MgCd2ZnSe4 (Imm2)

MgCd2ZnSe4 was built from MgCd2ZnSe4 (Amm2; itself made from CdSe by substitution) by rearranging the Zn and Cd atoms into a pattern of space group Imm2.

Structure relaxed by r2SCAN in the program VASP. Also run on that structure: the hybrid HSE06@PBE (GPAW). Relaxed separately: PBEsol (VASP).

Computing times, on virtual CPUs of a shared server
Method | k-points | One run
r2SCAN (VASP) | 4×4×4 | not given
r2SCAN (GPAW) | 4×4×4 | 24 min on 8 CPUs
PBEsol (VASP) | 4×4×4 | not given
mBJ (VASP) | 4×4×4 | not given
HSE06@PBE (GPAW) | 2×2×2 | 3.3 min on 4 CPUs
One run is the wall time to compute the 16-atom cell from scratch, at fixed geometry with those k-points, plus any analysis of its bands, orbitals and charges, which differs between methods.

Band gap (eV): r2SCAN gives 1.55, HSE06@PBE gives 1.88, PBEsol gives 0.96
Formation energy (eV/atom): r2SCAN gives −0.936, PBEsol gives −0.733
Volume per atom (Å³): r2SCAN gives 26.61, PBEsol gives 26.19
Harmonic-mean electron mass (m_e): r2SCAN gives 0.132, PBEsol gives 0.092

In r2SCAN the gap is direct in this ordered cell; the valence edge is mainly Se p; the conduction edge is mainly Se s, Cd s and Zn s. mBJ in the program VASP disagrees on the band gap, giving 2.36 eV.

At 0 K, the machine-learned potential PET-OMat-S finds no imaginary vibration at the zone centre. In r2SCAN another ordering, of space group Amm2, lies 6 meV/atom lower.

The crystal is orthorhombic (Imm2). Its primitive cell in POSCAR format:
MgCd2ZnSe4
1.0
-8.4601 0 0
4.23 -4.2094 5.9789
-4.23 4.2094 5.9789
Mg Cd Se Zn
2 4 8 2
Direct
0.7485 0.5014 0.5014
0.2515 0.5014 0.5014
0.753 0.9987 0.9987
0.247 0.9987 0.9987
0.2476 0.9995 0.5043
0.7524 0.5043 0.9995
0.5188 0.1278 0.6151
0.9939 0.1278 0.6151
0 0.6184 0.6184
0.5 0.6315 0.6315
0 0.1363 0.1363
0.5 0.1246 0.1246
0.0061 0.6151 0.1278
0.4812 0.6151 0.1278
0.749 0.9989 0.5008
0.251 0.5008 0.9989